Sn2Pb2Ge4SeS7 (Cm)

Sn2Pb2Ge4SeS7 was modelled from GeSe (Pnma) by replacing 50% of the Ge by Sn in an ordered pattern, then replacing 50% of the Sn by Pb in an ordered pattern, then replacing 87.5% of the Se by S in an ordered pattern.

How was it computed?
We optimised the atoms and lattice with plane-wave rVV10 in our DFT code, keeping the symmetry. We then ran the hybrid HSE06@PBE (GPAW) on the result.

Computing times, on virtual CPUs of a shared Intel Xeon (Granite Rapids) server
Method | k-points | One run
rVV10 (our DFT code) | 4×4×4 | not given
GLLB-SC (GPAW) | 4×4×4 | 3.8 min on 4 CPUs
HSE06@PBE (GPAW) | 2×2×2 | 9.8 min on 2 CPUs
One run is the wall time to compute the 16-atom cell from scratch, at fixed geometry with those k-points, plus any analysis of its bands, orbitals and charges, which differs between methods.

The HSE06@PBE k-mesh misses a band edge, which was reached by a step of 0.22 eV along the rVV10 bands. Spin-orbit coupling is left out of the properties listed below, though the crystal holds Pb. The formation energy's elemental references include the S8 molecule. In rVV10, the conduction edge lies off the points of symmetry and was only roughly located, which at times puts the electron mass 10% or more off. The geometry comes from the rVV10 functional, which tends to make lattice constants too large, by up to about 3%.

Where are the atoms?
data_Sn2Pb2Ge4SeS7
_symmetry_space_group_name_H-M 'Cm'
_symmetry_Int_Tables_number 8
_cell_length_a 8.858
_cell_length_b 7.916
_cell_length_c 12.062
_cell_angle_alpha 90
_cell_angle_beta 111.5
_cell_angle_gamma 90
loop_
_atom_site_label
_atom_site_fract_x
_atom_site_fract_y
_atom_site_fract_z
Pb1 0.0067 0.25 0.8874
Ge1 0.2648 0 0.123
Ge2 0.7639 0 0.1327
Ge3 0.6185 0 0.6296
Ge4 0.1167 0 0.6269
Sn1 0.1342 0.2559 0.3896
S1 0.4492 0.2513 0.1435
S2 0.7655 0 0.8426
S3 0.2663 0 0.8406
Se1 0.3224 0 0.346
S4 0.8172 0 0.3444
S5 0.4423 0.2509 0.6365

What does the calculation predict?
Method | Band gap (eV) | Formation energy (eV/atom) | Volume per atom (Å³) | Harmonic-mean electron mass (m_e)
rVV10 | 0.97 | −0.508 | 24.59 | 0.337
HSE06@PBE | 1.51 | n/a | n/a | n/a

In rVV10 the gap is indirect.

What is known of its stability?
Its rVV10 energy of mixing from SnPbGe2Se4 and SnPbGe2S4 in the Pm structure is +8 meV/atom.